W2AlInO8 (C2/c)

This crystal was built from WAlO4 (C2/m) by rearranging the Al and W atoms into a pattern of space group Cc, then replacing 50% of the Al by In in an ordered pattern.

VASP relaxed the cell in r2SCAN, with PBE PAW potentials (O, Al, In_d, W_sv), a 520 eV cutoff, Gaussian smearing of 0.1 eV. A copy was also relaxed with the machine-learned potential CHGNet 0.3.0.

Computing times, on virtual CPUs of a shared Intel Xeon server
Method | k-points | One run
r2SCAN (VASP) | 6×6×6 | 4.5 min on 16 CPUs
rSCAN (VASP) | 6×6×6 | 10 min on 8 CPUs
CHGNet 0.3.0 | n/a | under 1 s on 1 CPU
One run is the wall time to compute the 24-atom cell from scratch, at fixed geometry with those k-points, plus any analysis of its bands, orbitals and charges, which differs between methods.

The density of states is a broadened average over interpolated bands, and can be 20% or more from the value at the Fermi level itself.

The crystal is monoclinic, C2/c (No. 15), with a = 13.138 Å, b = 6.158 Å, c = 9.293 Å, β = 134.8°. Its sites are O 8f (0.3514, 0.028, 0.205), 8f (0.1436, 0.024, 0.794), 8f (0.0828, 0.254, 0.488), 8f (0.1024, 0.258, 0.010); Al 4b (0, 1/2, 0); W 4a (0, 0, 0), 4c (1/4, 1/4, 0); In 4d (1/4, 3/4, 0).

At 0 K, CHGNet 0.3.0 finds no imaginary vibration in a supercell of 48 atoms. Its r2SCAN energy of mixing from WAlO4 and WInO4 in the I41/a structure is +22 meV/atom.

Formation energy (eV/atom): r2SCAN gives −2.286
Volume per atom (Å³): r2SCAN gives 11.11, CHGNet 0.3.0 gives 11.70
Bulk modulus (GPa): CHGNet 0.3.0 gives 166
Density of states within 0.4 eV of E_F (states/eV per atom): r2SCAN gives 0.40

It has no band gap in r2SCAN, and the states at the Fermi level are mainly W d.